Crystal record: CsKHgSe2 (I-4m2)

CsKHgSe2 was derived from CsLiHgSe2 (I-4m2) by replacing Li by K.

How was it computed?
Our DFT code relaxed the cell in HSE06, with our DFT code's soft PAW datasets, plane waves to 420 eV, Gaussian smearing of 0.02 eV. That geometry also served for RPA@r2SCAN (VASP). A copy was also relaxed with r2SCAN (our DFT code).

Computing times, on virtual CPUs of a shared AMD EPYC server
Method | k-points | One run
HSE06 (our DFT code) | 6×6×6 | 54 s on 4 CPUs
HSE06 (VASP) | 4×4×4 | not given
r2SCAN (our DFT code) | 6×6×6 | 49 s on 1 CPU
MS1 (VASP) | 6×6×6 | not given
LAK (VASP) | 6×6×6 | not given
r2SCAN0 (VASP) | 3×3×3 | not given
RPA@r2SCAN (VASP) | n/a | not given
One run is the wall time to compute the 5-atom cell from scratch, at fixed geometry with those k-points, plus any analysis of its bands, orbitals and charges, which differs between methods. Semilocal runs correct the energies, forces and stresses of HSE06 (VASP) for a coarse k-mesh, and a single run's time leaves them out. The RPA's time for a cell covers about twenty starts of its program, on the primitive cell and several k-meshes, which count as one run.

A machine-learned potential finds that this structure, once disturbed, distorts and gains at least 109 meV per atom. Spin-orbit coupling is left out of the properties listed below, though the crystal holds Hg. The RPA's numerical error is about 5 meV per atom in a crystal with a clear gap and 15 in one without, or at times three times that, so it doesn't resolve smaller differences.

Where are the atoms?
The crystal is tetragonal, I-4m2 (No. 119), with a = 4.849 Å, c = 15.037 Å. Its sites are K 2c (0, 1/2, 1/4); Se 4e (0, 0, 0.3609); Cs 2a (0, 0, 0); Hg 2d (1/2, 0, 1/4).

What does the calculation predict?
Property | HSE06 | r2SCAN | RPA@r2SCAN
Band gap (eV) | 0.95 | 0.49 | n/a
Formation energy (eV/atom) | −0.777 | −0.853 | −0.820
Volume per atom (Å³) | 35.36 | 34.67 | n/a
Harmonic-mean electron mass (m_e) | n/a | 0.149 | n/a

In HSE06 the gap is direct; the valence edge is mainly Se p; the conduction edge is mainly Se p and Hg s. r2SCAN0 typically makes a semiconductor's gap 0.7 eV too wide. The hybrid r2SCAN0 in the program VASP disagrees on the band gap, giving 1.67 eV. PBEsol+D3(BJ) in the program GPAW disagrees on the band gap, giving 0.00 eV.

What is known of its stability?
At 0 K, PBEsol in our DFT code finds no imaginary vibration at the zone centre, though the machine-learned potential PET-OMat-S+D3(BJ) finds it unstable, with imaginary vibration in a supercell of 40 atoms (down to 27i cm⁻¹).